Relaxed structures: TaV4Mo

One point defect at a time was put into TaV4Mo: V-on-Ta antisite; Mo-on-Ta antisite; B interstitial. The perfect cell has 24 atoms. Its lattice was held, and the atoms relaxed.

A neutral V-on-Ta antisite in TaV4Mo (F-43m), 24-atom cell, relaxed in PBEsol:
{"group": "P-43m", "cell": {"a": 6.992}, "sites": [["Mo", "4e", 0.2502, 0.2502, 0.7498], ["Ta", "3d", 0, 0, 0.5], ["V", "1b", 0.5, 0.5, 0.5], ["V", "4e", 0.1256, 0.1256, 0.1256], ["V", "12i", 0.1277, 0.3766, 0.3766]]}

A neutral Mo-on-Ta antisite in TaV4Mo (F-43m), 24-atom cell, relaxed in PBEsol:
{"group": "P-43m", "cell": {"a": 6.992}, "sites": [["Mo", "1b", 0.5, 0.5, 0.5], ["Mo", "4e", 0.249, 0.249, 0.751], ["Ta", "3d", 0, 0, 0.5], ["V", "4e", 0.1252, 0.1252, 0.1252], ["V", "12i", 0.1267, 0.376, 0.376]]}

A neutral B interstitial in TaV4Mo (F-43m), 24-atom cell, relaxed in PBEsol:
{"group": "R3m", "cell": {"a": 9.888, "c": 12.11}, "sites": [["B", "3a", 0, 0, 0.1248], ["Mo", "3a", 0, 0, 0.9635], ["Mo", "9b", 0.0033, 0.5016, 0.0088], ["Ta", "3a", 0, 0, 0.2928], ["Ta", "9b", 0.1692, 0.3385, 0.5825], ["V", "3a", 0, 0, 0.6293], ["V", "9b", 0.0009, 0.5004, 0.6291], ["V", "9b", 0.0876, 0.1752, 0.7852], ["V", "9b", 0.1757, 0.0878, 0.4739], ["V", "18c", 0.0934, 0.4267, 0.7967]]}
